Crystal record: Sc5AgSe8 (F-43m)

This crystal was derived from Sc5AgS8 (F-43m) by replacing S by Se.

Structure relaxed by HSE06 in the program VASP. Also run on that structure: the hybrid SCAN0 (VASP). Relaxed separately: r2SCAN (VASP) and the machine-learned potential PET-OMat-S.

Computing times, on virtual CPUs of a shared Intel Xeon server
Method | k-points | One run
HSE06 (VASP) | 2×2×2 | 5.9 min on 8 CPUs
r2SCAN (VASP) | 4×4×4 | 3 min on 2 CPUs
SCAN0 (VASP) | 2×2×2 | 5.1 min on 6 CPUs
PET-OMat-S | n/a | under 1 s on 1 CPU
One run is the wall time to compute the 14-atom cell from scratch, at fixed geometry with those k-points, plus any analysis of its bands, orbitals and charges, which differs between methods. Semilocal runs correct the energies, forces and stresses of HSE06 (VASP) for a coarse k-mesh, and a single run's time leaves them out.

SCAN0 is a global hybrid on the meta-GGA SCAN. SCAN0 typically makes a semiconductor's gap 0.7 eV too wide. The HSE06 k-mesh is coarse, which can put its gap about 0.05 eV off.

Cubic, F-43m (No. 216), with a = 11.246 Å
Se 16e (0.1171, 0.1171, 0.3829), 16e (0.1342, 0.1342, 0.8658)
Sc 4c (1/4, 1/4, 1/4), 16e (0.1303, 0.1303, 0.6303)
Ag 4a (0, 0, 0)

Ag has 4 Se at 2.61 Å.

Property | Method and value
Band gap (eV) | HSE06 gives 2.16, r2SCAN gives 1.52, SCAN0 gives 3.09
Formation energy (eV/atom) | HSE06 gives −1.737, r2SCAN gives −1.738, PET-OMat-S gives −1.490
Volume per atom (Å³) | HSE06 gives 25.40, r2SCAN gives 25.40, PET-OMat-S gives 25.74
Bulk modulus (GPa) | PET-OMat-S gives 58
Harmonic-mean electron mass (m_e) | r2SCAN gives 0.645
Harmonic-mean hole mass (m_e) | r2SCAN gives 0.68

In HSE06 the gap is direct; the valence edge is mainly Se p; the conduction edge is mainly Sc d. r2SCAN in the program GPAW has no result, as it didn't converge within the allowed steps.

At 0 K, PET-OMat-S finds no imaginary vibration at the zone centre.